Tetragonal Ti2Ir2Zn from first principles

Ti2Ir2Zn was built from Hf2Co2Zn (P4/mbm) by replacing Co by Ir, then replacing Hf by Ti.

The geometry is from r2SCAN (VASP, 450 eV cutoff) under symmetry constraints. Single-point runs followed with TM (VASP). Values from PBEsol (Quantum ESPRESSO) and the machine-learned potential MACE-MPA-0 follow a separate relaxation.

Computing times, on virtual CPUs of a shared Intel Xeon server
Method | k-points | One run
r2SCAN (VASP) | 5×5×11 | not given
r2SCAN (GPAW) | 5×5×11 | 11 min on 8 CPUs
PBEsol (Quantum ESPRESSO) | 5×5×11 | not given
TM (VASP) | 5×5×11 | not given
MACE-MPA-0 | n/a | under 1 s on 1 CPU
PBEsol+DMFT (w2dynamics) | 12×6×6 | not given
One run is the wall time to compute the 10-atom cell from scratch, at fixed geometry with those k-points, plus any analysis of its bands, orbitals and charges, which differs between methods. DMFT's k-points and times are for primitive cells, which can have fewer atoms, and one run covers its bands and all the iterations of its loop.

A machine-learned potential finds that this structure, once disturbed, distorts and gains at least 13 meV per atom. TM is Tao and Mo's meta-GGA, which comes from an expansion of the density matrix. The density of states is a broadened average over interpolated bands, and can be 20% or more from the value at the Fermi level itself.

The crystal is tetragonal (P4/mbm). Its primitive cell in extended XYZ format, in Å:
10
Lattice="7.3354 0 0 0 7.3354 0 0 0 2.9355" pbc="T T T"
Ir 2.639 6.306 1.468
Ir 4.697 1.029 1.468
Ir 1.029 2.639 1.468
Ir 6.306 4.697 1.468
Zn 0 0 1.468
Zn 3.668 3.668 1.468
Ti 1.156 4.823 0
Ti 6.18 2.512 0
Ti 2.512 1.156 0
Ti 4.823 6.18 0

At 0 K, MACE-MPA-0 finds a vibration that is very soft or unstable.

Method | Formation energy (eV/atom) | Volume per atom (Å³) | Bulk modulus (GPa) | Density of states at E_F (states/eV per atom)
r2SCAN | −0.702 | 15.80 | n/a | 0.66
PBEsol | −0.589 | 15.43 | n/a | 0.77
MACE-MPA-0 | −0.622 | 15.73 | 135 | n/a
TM | n/a | n/a | n/a | 0.75

It has no band gap in r2SCAN, and the states at the Fermi level are mainly Ti d and Ir d. Dynamical mean-field theory (PBEsol+DMFT in w2dynamics; U = 3.7 eV and J = 0.57 eV on Ti d) describes the paramagnet at 600 K. Such results depend on U and J. The paramagnet is a Fermi liquid. It has a mass enhancement of 1.1 and no large unscreened d moment.